Relaxed structures: Mn2FePtNi4

In Mn2FePtNi4, every Ni atom was replaced by Cu or Pd. Each began in the structure of Mn2FePtNi4, and the atoms and the lattice relaxed within its symmetry.

Mn2FePtNi4 (Pmm2), spin-polarized, relaxed in r2SCAN (VASP) (doubtful):
{"group": "Pmm2", "cell": {"a": 3.727, "b": 3.76, "c": 6.988}, "sites": [["Fe", "1d", 0.5, 0.5, 0.4865], ["Mn", "1a", 0, 0, 0.0108], ["Mn", "1a", 0, 0, 0.4897], ["Ni", "1b", 0, 0.5, 0.2514], ["Ni", "1c", 0.5, 0, 0.2521], ["Ni", "1c", 0.5, 0, 0.7494], ["Ni", "1d", 0.5, 0.5, 0.0104], ["Pt", "1b", 0, 0.5, 0.7498]]}

Mn2FePtPd4 (Pmm2), spin-polarized, not the ground state, relaxed in r2SCAN (VASP):
{"group": "Pmm2", "cell": {"a": 4.024, "b": 4.035, "c": 7.253}, "sites": [["Fe", "1d", 0.5, 0.5, 0.5019], ["Mn", "1a", 0, 0, 0.499], ["Mn", "1a", 0, 0, 0.9989], ["Pd", "1b", 0, 0.5, 0.2636], ["Pd", "1c", 0.5, 0, 0.2659], ["Pd", "1c", 0.5, 0, 0.7372], ["Pd", "1d", 0.5, 0.5, 0.0007], ["Pt", "1b", 0, 0.5, 0.7328]]}

Mn2FePtPd4 (Pmm2), held on the lattice of Mn2FePtNi4, spin-polarized, relaxed in PBEsol (GPAW):
{"group": "Pmm2", "cell": {"a": 3.577, "b": 3.582, "c": 7.175}, "sites": [["Fe", "1d", 0.5, 0.5, 0.501], ["Mn", "1a", 0, 0, 0.5011], ["Mn", "1a", 0, 0, 0.9989], ["Pd", "1b", 0, 0.5, 0.2592], ["Pd", "1b", 0, 0.5, 0.7395], ["Pd", "1c", 0.5, 0, 0.7395], ["Pd", "1d", 0.5, 0.5, 0.9985], ["Pt", "1c", 0.5, 0, 0.2623]]}
